Relaxed structures: Ba2BiTaO6

The crystal structure of Ba2BiTaO6 was changed from Amm2 to Cm or R-3. The composition was held, and the atoms and the lattice relaxed within each structure's symmetry.

Ba2BiTaO6 (Amm2), started as Amm2, unstable to distortion according to a learned potential, relaxed in PBEsol (VASP):
{"group": "Amm2", "cell": {"a": 8.31, "b": 6.278, "c": 6.394}, "sites": [["Ba", "4c", 0.2628, 0, 0.9698], ["Bi", "2b", 0.5, 0, 0.4958], ["O", "4c", 0.2165, 0, 0.555], ["O", "4d", 0, 0.2299, 0.2723], ["O", "4e", 0.5, 0.2395, 0.7545], ["Ta", "2a", 0, 0, 0.4588]]}
